Relaxed structures: CuGa2

Biaxial strain was applied to CuGa2 in the (001) plane. Positive strain is tensile. The atoms and the rest of the lattice relaxed, so that the only stress is the imposed one.

CuGa2 (P4/mmm), relaxed in LDA (GPAW):
{"group": "P4/mmm", "cell": {"a": 2.789, "c": 5.663}, "sites": [["Cu", "1a", 0, 0, 0], ["Ga", "2h", 0.5, 0.5, 0.2828]]}

CuGa2 (P4/mmm), relaxed in PBE+D3(BJ) (VASP):
{"group": "P4/mmm", "cell": {"a": 2.81, "c": 5.771}, "sites": [["Cu", "1a", 0, 0, 0], ["Ga", "2h", 0.5, 0.5, 0.2853]]}

CuGa2 (P4/mmm), +1.5% biaxial strain in the (001) plane, relaxed in LDA (GPAW):
{"group": "P4/mmm", "cell": {"a": 2.832, "c": 5.6}, "sites": [["Cu", "1a", 0, 0, 0], ["Ga", "2h", 0.5, 0.5, 0.2799]]}

CuGa2 (P4/mmm), +1.5% biaxial strain in the (001) plane, relaxed in r2SCAN (VASP):
{"group": "P4/mmm", "cell": {"a": 2.865, "c": 5.663}, "sites": [["Cu", "1a", 0, 0, 0], ["Ga", "2h", 0.5, 0.5, 0.2803]]}

CuGa2 (P4/mmm), +1.5% biaxial strain in the (001) plane, relaxed in PBEsol (SIESTA):
{"group": "P4/mmm", "cell": {"a": 2.847, "c": 5.691}, "sites": [["Cu", "1a", 0, 0, 0], ["Ga", "2h", 0.5, 0.5, 0.2816]]}

CuGa2 (P4/mmm), +3% biaxial strain in the (001) plane, relaxed in LDA (GPAW):
{"group": "P4/mmm", "cell": {"a": 2.873, "c": 5.551}, "sites": [["Cu", "1a", 0, 0, 0], ["Ga", "2h", 0.5, 0.5, 0.2774]]}

CuGa2 (P4/mmm), +3% biaxial strain in the (001) plane, relaxed in r2SCAN (VASP):
{"group": "P4/mmm", "cell": {"a": 2.908, "c": 5.615}, "sites": [["Cu", "1a", 0, 0, 0], ["Ga", "2h", 0.5, 0.5, 0.2777]]}

CuGa2 (P4/mmm), +3% biaxial strain in the (001) plane, relaxed in PBEsol (SIESTA):
{"group": "P4/mmm", "cell": {"a": 2.889, "c": 5.644}, "sites": [["Cu", "1a", 0, 0, 0], ["Ga", "2h", 0.5, 0.5, 0.2794]]}

CuGa2 (P4/mmm), +4.5% biaxial strain in the (001) plane, relaxed in LDA (GPAW):
{"group": "P4/mmm", "cell": {"a": 2.915, "c": 5.499}, "sites": [["Cu", "1a", 0, 0, 0], ["Ga", "2h", 0.5, 0.5, 0.2749]]}

CuGa2 (P4/mmm), +4.5% biaxial strain in the (001) plane, relaxed in PBE+D3(BJ) (VASP):
{"group": "P4/mmm", "cell": {"a": 2.936, "c": 5.601}, "sites": [["Cu", "1a", 0, 0, 0], ["Ga", "2h", 0.5, 0.5, 0.2775]]}

CuGa2 (P4/mmm), +4.5% biaxial strain in the (001) plane, relaxed in r2SCAN (VASP):
{"group": "P4/mmm", "cell": {"a": 2.95, "c": 5.563}, "sites": [["Cu", "1a", 0, 0, 0], ["Ga", "2h", 0.5, 0.5, 0.2751]]}

CuGa2 (P4/mmm), +4.5% biaxial strain in the (001) plane, relaxed in PBEsol (SIESTA):
{"group": "P4/mmm", "cell": {"a": 2.931, "c": 5.591}, "sites": [["Cu", "1a", 0, 0, 0], ["Ga", "2h", 0.5, 0.5, 0.2768]]}

CuGa2 (P4/mmm), +4.5% biaxial strain in the (001) plane, other dimensions held, relaxed in LDA (GPAW):
{"group": "P4/mmm", "cell": {"a": 2.915, "c": 5.663}, "sites": [["Cu", "1a", 0, 0, 0], ["Ga", "2h", 0.5, 0.5, 0.2762]]}

CuGa2 (P4/mmm), +4.5% biaxial strain in the (001) plane, other dimensions held, relaxed in r2SCAN (VASP):
{"group": "P4/mmm", "cell": {"a": 2.95, "c": 5.724}, "sites": [["Cu", "1a", 0, 0, 0], ["Ga", "2h", 0.5, 0.5, 0.2768]]}

CuGa2 (P4/mmm), +4.5% biaxial strain in the (001) plane, other dimensions held, relaxed in PBEsol (SIESTA):
{"group": "P4/mmm", "cell": {"a": 2.931, "c": 5.753}, "sites": [["Cu", "1a", 0, 0, 0], ["Ga", "2h", 0.5, 0.5, 0.2783]]}
